Computed properties of SnGe2SiO8 (Pmmm)

The starting structure is that of SiO2 (P4_2/mnm), with 1/2 of the Si replaced by Ge and 1/4 of the Si replaced by Sn in one ordered arrangement.

How was it computed?
The geometry is from PBE (420 eV cutoff) under symmetry constraints. Single-point runs followed with the hybrid HSE06. Values from the machine-learned potential SevenNet-l3i5 follow a separate relaxation.

Computing times, on virtual CPUs of a shared Intel Xeon (Granite Rapids) server
Method | k-points | One run
PBE | 8×4×4 | 55 s on 1 CPU
r2SCAN | 8×4×4 | 34 s on 1 CPU
HSE06 | 5×2×2 | 1.8 min on 1 CPU
SevenNet-l3i5 | n/a | 1 s on 1 CPU
One run is the wall time to compute the 12-atom cell from scratch, at fixed geometry with those k-points, plus any analysis of its bands, orbitals and charges, which differs between methods.

Where are the atoms?
The crystal is orthorhombic, Pmmm (No. 47), with a = 2.937 Å, b = 6.413 Å, c = 6.422 Å. Its sites are O 2m (0, 0.298, 0), 2t (1/2, 1/2, 0.290), 2n (0, 0.183, 1/2), 2s (1/2, 0, 0.182); Si 1a (0, 0, 0); Ge 1f (1/2, 1/2, 0), 1d (1/2, 0, 1/2); Sn 1g (0, 1/2, 1/2). Si has 6 O at 1.88 to 1.91 Å; Sn has 6 O at 2.00 to 2.03 Å; Ge has 6 O at 1.86 to 2.05 Å.

What is known of its stability?
At 0 K, PBE finds no imaginary vibration at the zone centre.

What does the calculation predict?
Property | Method and value
Band gap (eV) | PBE gives 1.27, HSE06 gives 3.09
Formation energy (eV/atom) | PBE gives −1.717, SevenNet-l3i5 gives −1.737
Volume per atom (Å³) | PBE gives 10.08, SevenNet-l3i5 gives 10.04
Bulk modulus (GPa) | PBE gives 205, SevenNet-l3i5 gives 212
Harmonic-mean electron mass (m_e) | PBE gives 0.227
Harmonic-mean hole mass (m_e) | PBE gives 1.55

In PBE the gap is direct; the valence edge is mainly O p; the conduction edge is mainly Ge s and O s. The force field rigid-ion Morse disagrees on the bulk modulus, giving 269 GPa.